Relaxed structures: WMoN2

A uniaxial stress strained WMoN2 along [100]. Positive strain is tensile. Indices refer to the conventional cell of the ordered crystal (Pmm2). On the hexagonal axes of the simpler crystal in which Mo and W aren't told apart, [100] is of the type <11-20>. The atoms and the rest of the lattice relaxed, so that the only stress is the imposed one.

WMoN2 (Pmm2), relaxed in vdW-DF-cx (SIESTA):
{"group": "Pmm2", "cell": {"a": 2.856, "b": 2.866, "c": 4.955}, "sites": [["Mo", "1d", 0.5, 0.5, 0.4951], ["N", "1a", 0, 0, 0.3297], ["N", "1c", 0.5, 0, 0.8374], ["W", "1b", 0, 0.5, 0.0045]]}

WMoN2 (Pmm2), -1.5% uniaxial strain along [100], relaxed in r2SCAN (VASP):
{"group": "Pmm2", "cell": {"a": 2.817, "b": 2.885, "c": 4.98}, "sites": [["Mo", "1d", 0.5, 0.5, 0.4931], ["N", "1a", 0, 0, 0.3292], ["N", "1c", 0.5, 0, 0.8376], ["W", "1b", 0, 0.5, 0.0068]]}

WMoN2 (Pmm2), -1.5% uniaxial strain along [100], relaxed in PBE (VASP):
{"group": "Pmm2", "cell": {"a": 2.828, "b": 2.891, "c": 4.998}, "sites": [["Mo", "1d", 0.5, 0.5, 0.4939], ["N", "1a", 0, 0, 0.3291], ["N", "1c", 0.5, 0, 0.8376], ["W", "1b", 0, 0.5, 0.006]]}

WMoN2 (Pmm2), -1.5% uniaxial strain along [100], relaxed in vdW-DF-cx (SIESTA):
{"group": "Pmm2", "cell": {"a": 2.813, "b": 2.878, "c": 4.97}, "sites": [["Mo", "1d", 0.5, 0.5, 0.4954], ["N", "1a", 0, 0, 0.3293], ["N", "1c", 0.5, 0, 0.8369], ["W", "1b", 0, 0.5, 0.005]]}

WMoN2 (Pmm2), -0.75% uniaxial strain along [100], relaxed in r2SCAN (VASP):
{"group": "Pmm2", "cell": {"a": 2.839, "b": 2.878, "c": 4.973}, "sites": [["Mo", "1d", 0.5, 0.5, 0.4931], ["N", "1a", 0, 0, 0.3294], ["N", "1c", 0.5, 0, 0.8377], ["W", "1b", 0, 0.5, 0.0065]]}

WMoN2 (Pmm2), -0.75% uniaxial strain along [100], relaxed in PBE (VASP):
{"group": "Pmm2", "cell": {"a": 2.85, "b": 2.885, "c": 4.992}, "sites": [["Mo", "1d", 0.5, 0.5, 0.4939], ["N", "1a", 0, 0, 0.3293], ["N", "1c", 0.5, 0, 0.8378], ["W", "1b", 0, 0.5, 0.0057]]}

WMoN2 (Pmm2), -0.75% uniaxial strain along [100], relaxed in vdW-DF-cx (SIESTA):
{"group": "Pmm2", "cell": {"a": 2.835, "b": 2.872, "c": 4.962}, "sites": [["Mo", "1d", 0.5, 0.5, 0.4953], ["N", "1a", 0, 0, 0.3295], ["N", "1c", 0.5, 0, 0.8371], ["W", "1b", 0, 0.5, 0.0048]]}

WMoN2 (Pmm2), +0.75% uniaxial strain along [100], relaxed in r2SCAN (VASP):
{"group": "Pmm2", "cell": {"a": 2.864, "b": 2.882, "c": 4.961}, "sites": [["Mo", "1d", 0.5, 0.5, 0.5065], ["N", "1a", 0, 0, 0.6704], ["N", "1b", 0, 0.5, 0.162], ["W", "1c", 0.5, 0, 0.9944]]}

WMoN2 (Pmm2), +0.75% uniaxial strain along [100], relaxed in PBE (VASP):
{"group": "Pmm2", "cell": {"a": 2.873, "b": 2.893, "c": 4.978}, "sites": [["Mo", "1d", 0.5, 0.5, 0.506], ["N", "1a", 0, 0, 0.6705], ["N", "1b", 0, 0.5, 0.162], ["W", "1c", 0.5, 0, 0.9949]]}

WMoN2 (Pmm2), +0.75% uniaxial strain along [100], relaxed in vdW-DF-cx (SIESTA):
{"group": "Pmm2", "cell": {"a": 2.861, "b": 2.877, "c": 4.947}, "sites": [["Mo", "1d", 0.5, 0.5, 0.505], ["N", "1a", 0, 0, 0.6701], ["N", "1b", 0, 0.5, 0.1624], ["W", "1c", 0.5, 0, 0.9959]]}

WMoN2 (Pmm2), +1.5% uniaxial strain along [100], relaxed in r2SCAN (VASP):
{"group": "Pmm2", "cell": {"a": 2.858, "b": 2.903, "c": 4.955}, "sites": [["Mo", "1d", 0.5, 0.5, 0.5063], ["N", "1a", 0, 0, 0.6704], ["N", "1b", 0, 0.5, 0.1619], ["W", "1c", 0.5, 0, 0.9948]]}

WMoN2 (Pmm2), +1.5% uniaxial strain along [100], relaxed in PBE (VASP):
{"group": "Pmm2", "cell": {"a": 2.867, "b": 2.914, "c": 4.971}, "sites": [["Mo", "1d", 0.5, 0.5, 0.5059], ["N", "1a", 0, 0, 0.6704], ["N", "1b", 0, 0.5, 0.1618], ["W", "1c", 0.5, 0, 0.9953]]}

WMoN2 (Pmm2), +1.5% uniaxial strain along [100], relaxed in vdW-DF-cx (SIESTA):
{"group": "Pmm2", "cell": {"a": 2.855, "b": 2.899, "c": 4.939}, "sites": [["Mo", "1d", 0.5, 0.5, 0.505], ["N", "1a", 0, 0, 0.6699], ["N", "1b", 0, 0.5, 0.1622], ["W", "1c", 0.5, 0, 0.9962]]}

WMoN2 (Pmm2), +1.5% uniaxial strain along [100], other dimensions held, relaxed in r2SCAN (VASP):
{"group": "Pmm2", "cell": {"a": 2.871, "b": 2.903, "c": 4.967}, "sites": [["Mo", "1d", 0.5, 0.5, 0.5069], ["N", "1a", 0, 0, 0.6705], ["N", "1b", 0, 0.5, 0.1618], ["W", "1c", 0.5, 0, 0.9942]]}

WMoN2 (Pmm2), +1.5% uniaxial strain along [100], other dimensions held, relaxed in PBE (VASP):
{"group": "Pmm2", "cell": {"a": 2.879, "b": 2.914, "c": 4.985}, "sites": [["Mo", "1d", 0.5, 0.5, 0.5064], ["N", "1a", 0, 0, 0.6705], ["N", "1b", 0, 0.5, 0.1617], ["W", "1c", 0.5, 0, 0.9947]]}

WMoN2 (Pmm2), +1.5% uniaxial strain along [100], other dimensions held, relaxed in vdW-DF-cx (SIESTA):
{"group": "Pmm2", "cell": {"a": 2.866, "b": 2.899, "c": 4.955}, "sites": [["Mo", "1d", 0.5, 0.5, 0.5053], ["N", "1a", 0, 0, 0.6701], ["N", "1b", 0, 0.5, 0.1621], ["W", "1c", 0.5, 0, 0.9958]]}
